Relaxed structures: GeSi2O6

A uniaxial stress strained GeSi2O6 along [010]. Positive strain is tensile. Indices refer to the conventional cell of the ordered crystal (C2). On the hexagonal axes of the simpler crystal in which Si and Ge aren't told apart, [010] is of the type <11-20>. The atoms and the rest of the lattice relaxed, so that the only stress is the imposed one.

GeSi2O6 (C2), +0.5% uniaxial strain along [010], relaxed in PBE (VASP):
{"group": "C2", "cell": {"a": 8.802, "b": 5.029, "c": 5.572, "beta": 90.76}, "sites": [["Ge", "2a", 0, 0.4722, 0], ["O", "4c", 0.068, 0.6738, 0.768], ["O", "4c", 0.1427, 0.2649, 0.1169], ["O", "4c", 0.213, 0.06, 0.5463], ["Si", "4c", 0.2324, 0.7651, 0.6628]]}

GeSi2O6 (C2), +1% uniaxial strain along [010], relaxed in PBE (VASP):
{"group": "C2", "cell": {"a": 8.797, "b": 5.054, "c": 5.568, "beta": 90.84}, "sites": [["Ge", "2a", 0, 0.4737, 0], ["O", "4c", 0.0677, 0.6748, 0.768], ["O", "4c", 0.1429, 0.267, 0.1165], ["O", "4c", 0.213, 0.0568, 0.5435], ["Si", "4c", 0.2323, 0.7645, 0.6625]]}

GeSi2O6 (C2), +1.5% uniaxial strain along [010], relaxed in PBE (VASP):
{"group": "C2", "cell": {"a": 8.791, "b": 5.079, "c": 5.564, "beta": 90.93}, "sites": [["Ge", "2a", 0, 0.4752, 0], ["O", "4c", 0.0675, 0.6757, 0.768], ["O", "4c", 0.143, 0.2691, 0.1162], ["O", "4c", 0.2129, 0.0538, 0.5409], ["Si", "4c", 0.2322, 0.7639, 0.6623]]}

GeSi2O6 (C2), +1.5% uniaxial strain along [010], other dimensions held, relaxed in PBE (VASP):
{"group": "C2", "cell": {"a": 8.809, "b": 5.079, "c": 5.575, "beta": 90.68}, "sites": [["Ge", "2a", 0, 0.4747, 0], ["O", "4c", 0.0688, 0.6756, 0.7696], ["O", "4c", 0.1418, 0.2689, 0.1184], ["O", "4c", 0.2132, 0.0541, 0.5417], ["Si", "4c", 0.233, 0.764, 0.6623]]}
